Relaxed structures: GaAlP2

In GaAlP2, every P atom was replaced by N, As or Sb. Each began in the structure of GaAlP2, and the atoms and the lattice relaxed within its symmetry.

GaAlP2 (P-4m2), relaxed in PBE+D3 (VASP):
{"group": "P-4m2", "cell": {"a": 3.873, "c": 5.469}, "sites": [["Al", "1c", 0.5, 0.5, 0.5], ["Ga", "1a", 0, 0, 0], ["P", "2g", 0, 0.5, 0.7489]]}

GaAlAs2 (P-4m2), relaxed in PBE+D3 (VASP):
{"group": "P-4m2", "cell": {"a": 4.036, "c": 5.698}, "sites": [["Al", "1c", 0.5, 0.5, 0.5], ["As", "2g", 0, 0.5, 0.7485], ["Ga", "1a", 0, 0, 0]]}
